Relaxed structures: MoSSe

In a sheet of MoSSe, every Mo atom was replaced by Ta, W or Pt. Each began in the structure of MoSSe, and the atoms and the in-plane lattice relaxed within its symmetry.

A sheet of MoSSe, relaxed in MS2 (GPAW):
3
Lattice="3.2259 0 0 -1.6129 2.7937 0 0 0 16.2605" pbc="T T F"
S 1.613 0.931 6.513
Mo 0 0 8.047
Se 1.613 0.931 9.738

A sheet of MoSSe, relaxed in optB88-vdW (CP2K):
3
Lattice="3.2757 0 0 -1.6379 2.8369 0 0 0 16.2605" pbc="T T F"
S 1.638 0.946 6.497
Mo 0 0 8.039
Se 1.638 0.946 9.762

A sheet of TaSSe, relaxed in r2SCAN (our DFT code):
3
Lattice="3.4028 0 0 -1.7014 2.9469 0 0 0 16.3034" pbc="T T F"
S 1.701 0.982 6.555
Ta 0 0 8.051
Se 1.701 0.982 9.757

A sheet of TaSSe, relaxed in LDA (our DFT code):
3
Lattice="3.3344 0 0 -1.6672 2.8877 0 0 0 16.3034" pbc="T T F"
S 1.667 0.963 6.556
Ta 0 0 8.05
Se 1.667 0.963 9.757

A sheet of TaSSe, relaxed in MS2 (GPAW):
3
Lattice="3.3797 0 0 -1.6898 2.9269 0 0 0 16.3034" pbc="T T F"
S 1.69 0.976 6.546
Ta 0 0 8.055
Se 1.69 0.976 9.762

A sheet of TaSSe, relaxed in optB88-vdW (CP2K):
3
Lattice="3.4085 0 0 -1.7042 2.9518 0 0 0 16.3034" pbc="T T F"
S 1.704 0.984 6.537
Ta 0 0 8.046
Se 1.704 0.984 9.78

A sheet of WSSe, relaxed in MS2 (GPAW):
3
Lattice="3.2203 0 0 -1.6101 2.7888 0 0 0 16.2773" pbc="T T F"
S 1.61 0.93 6.517
W 0 0 8.056
Se 1.61 0.93 9.752

A sheet of WSSe, relaxed in optB88-vdW (CP2K):
3
Lattice="3.263 0 0 -1.6315 2.8258 0 0 0 16.2773" pbc="T T F"
S 1.631 0.942 6.506
W 0 0 8.048
Se 1.631 0.942 9.771

A sheet of PtSSe, relaxed in r2SCAN (our DFT code):
3
Lattice="3.5021 0 0 -1.7511 3.0329 0 0 0 16.2317" pbc="T T F"
S 1.751 1.011 6.677
Pt 0 0 7.993
Se 1.751 1.011 9.587

A sheet of PtSSe, relaxed in PBEsol (GPAW):
3
Lattice="3.4739 0 0 -1.737 3.0085 0 0 0 16.2317" pbc="T T F"
S 1.737 1.003 6.686
Pt 0 0 7.982
Se 1.737 1.003 9.59

A sheet of PtSSe, relaxed in LDA (our DFT code):
3
Lattice="3.4456 0 0 -1.7228 2.984 0 0 0 16.2317" pbc="T T F"
S 1.723 0.995 6.692
Pt 0 0 7.982
Se 1.723 0.995 9.583

A sheet of PtSSe, relaxed in MS2 (GPAW):
3
Lattice="3.4821 0 0 -1.741 3.0156 0 0 0 16.2317" pbc="T T F"
S 1.741 1.005 6.666
Pt 0 0 8.018
Se 1.741 1.005 9.573

A sheet of PtSSe, relaxed in optB88-vdW (CP2K):
3
Lattice="3.5194 0 0 -1.7597 3.0479 0 0 0 16.2317" pbc="T T F"
S 1.76 1.016 6.637
Pt 0 0 7.976
Se 1.76 1.016 9.644

A sheet of TaSSe, held on the lattice of MoSSe, relaxed in r2SCAN (our DFT code):
3
Lattice="3.2502 0 0 -1.6251 2.8147 0 0 0 16.2605" pbc="T T F"
S 1.625 0.938 6.483
Ta 0 0 8.032
Se 1.625 0.938 9.783

A sheet of TaSSe, held on the lattice of MoSSe, relaxed in PBEsol (GPAW):
3
Lattice="3.2021 0 0 -1.601 2.7731 0 0 0 16.2605" pbc="T T F"
S 1.601 0.924 6.465
Ta 0 0 8.031
Se 1.601 0.924 9.802

A sheet of TaSSe, held on the lattice of MoSSe, relaxed in LDA (our DFT code):
3
Lattice="3.1814 0 0 -1.5907 2.7552 0 0 0 16.2605" pbc="T T F"
S 1.591 0.918 6.477
Ta 0 0 8.031
Se 1.591 0.918 9.79

A sheet of TaSSe, held on the lattice of MoSSe, relaxed in MS2 (GPAW):
3
Lattice="3.2259 0 0 -1.6129 2.7937 0 0 0 16.2605" pbc="T T F"
S 1.613 0.931 6.471
Ta 0 0 8.035
Se 1.613 0.931 9.792

A sheet of TaSSe, held on the lattice of MoSSe, relaxed in optB88-vdW (CP2K):
3
Lattice="3.2758 0 0 -1.6379 2.8369 0 0 0 16.2605" pbc="T T F"
S 1.638 0.946 6.471
Ta 0 0 8.027
Se 1.638 0.946 9.799
